Orthorhombic Mg2CdY3Cu3 from first principles

This crystal was modelled from MgYCu (P-62m) by replacing 33.3% of the Mg by Cd in an ordered pattern.

Method
Structure relaxed by r2SCAN in our DFT code. Relaxed separately: the hybrid HSE06 (our DFT code), PBEsol (our DFT code) and the machine-learned potential PET-MAD-S 1.6.

Computing times, on virtual CPUs of a shared AMD EPYC server
Method | k-points | One run
r2SCAN (our DFT code) | 5×5×8 | 1.9 min on 1 CPU
PBEsol (our DFT code) | 5×5×8 | 85 s on 1 CPU
LAK (VASP) | 5×5×8 | not given
OFR2 (VASP) | 5×5×8 | not given
HSEsol (our DFT code) | 5×5×8 | 73 s on 8 CPUs
HSE06 (our DFT code) | 5×5×8 | 79 s on 8 CPUs
PET-MAD-S 1.6 | n/a | under 1 s on 1 CPU
One run is the wall time to compute the 9-atom cell from scratch, at fixed geometry with those k-points, plus any analysis of its bands, orbitals and charges, which differs between methods.

HSE06 tends to make a metal's bands too wide and its moments too large, so a GGA is often nearer to measurement. The density of states is a broadened average over interpolated bands, and can be 20% or more from the value at the Fermi level itself.

Properties
Property | r2SCAN | HSE06 | PBEsol | PET-MAD-S 1.6
Formation energy (eV/atom) | −0.266 | −0.273 | −0.250 | −0.271
Volume per atom (Å³) | 21.05 | 21.51 | 20.40 | 21.07
Bulk modulus (GPa) | 68 | 62 | 70 | 57
Density of states within 0.4 eV of E_F (states/eV per atom) | 0.75 | 0.65 | 0.79 | n/a
Shear modulus (GPa) | 26 | n/a | 27 | 26
Debye temperature from elasticity (K) | 264 | n/a | 268 | 266

It has no band gap in r2SCAN. It has none in HSEsol or HSE06 either.

Stability
At 0 K, PBEsol finds no imaginary vibration at the zone centre. Its r2SCAN energy of mixing from MgYCu and CdYCu in the P-62m structure is −6 meV/atom.

Structure
data_Mg2CdY3Cu3
_symmetry_space_group_name_H-M 'Amm2'
_symmetry_Int_Tables_number 38
_cell_length_a 3.946
_cell_length_b 12.897
_cell_length_c 7.444
_cell_angle_alpha 90
_cell_angle_beta 90
_cell_angle_gamma 90
loop_
_atom_site_label
_atom_site_fract_x
_atom_site_fract_y
_atom_site_fract_z
Cd1 0.5 0 0.7548
Mg1 0.5 0.1207 0.1211
Cu1 0 0 0.0052
Cu2 0.5 0.1685 0.4975
Y1 0 0 0.4207
Y2 0 0.296 0.291